Computed properties of SnCO2Cl (C2/m)

This crystal was modelled from PbCO2Cl (C2/m) by replacing Pb by Sn.

The geometry is from r2SCAN (our DFT code, 500 eV cutoff) under symmetry constraints. Single-point runs followed with the hybrid HSE06 (our DFT code). Values from PBEsol (our DFT code) follow a separate relaxation.

Computing times, on virtual CPUs of a shared AMD EPYC server
Method | k-points | One run
r2SCAN (our DFT code) | 7×7×3 | 54 s on 1 CPU
PBEsol (our DFT code) | 7×7×3 | 20 s on 1 CPU
r2SCAN+rVV10 (our DFT code) | 7×7×3 | 30 s on 1 CPU
LMBJ (VASP) | 7×7×3 | not given
TPSSh (VASP) | 4×4×2 | not given
HSE06 (our DFT code) | 4×4×2 | 47 s on 1 CPU
One run is the wall time to compute the 10-atom cell from scratch, at fixed geometry with those k-points, plus any analysis of its bands, orbitals and charges, which differs between methods.

A machine-learned potential finds that this structure, once disturbed, distorts and gains at least 6 meV per atom. The formation energy's elemental references include diamond-cubic C.

data_SnCO2Cl
_symmetry_space_group_name_H-M 'C2/m'
_symmetry_Int_Tables_number 12
_cell_length_a 6.071
_cell_length_b 6.158
_cell_length_c 9.781
_cell_angle_alpha 90
_cell_angle_beta 94.03
_cell_angle_gamma 90
loop_
_atom_site_label
_atom_site_fract_x
_atom_site_fract_y
_atom_site_fract_z
C1 0 0.3751 0
O1 0.4414 0.2185 0.1055
Cl1 0.2808 0 0.6313
Sn1 0.3178 0 0.271

At 0 K, r2SCAN finds no imaginary vibration at the zone centre, though the machine-learned potential SevenNet-0 finds almost no stiffness against one strain.

Property | r2SCAN | HSE06 | PBEsol
Band gap (eV) | 2.69 | 3.52 | 2.20
Formation energy (eV/atom) | −1.229 | n/a | −1.183
Volume per atom (Å³) | 18.24 | n/a | 17.02
Mean static permittivity | 9.6 | n/a | 13.8
Bulk modulus (GPa) | n/a | n/a | 14
Harmonic-mean hole mass (m_e) | 1.11 | n/a | 1.09

In r2SCAN the gap is indirect; the valence edge is mainly Sn s and Cl p; the conduction edge is mainly C p and O p. The machine-learned potential SevenNet-0 disagrees on the volume per atom, giving 19.52 Å³.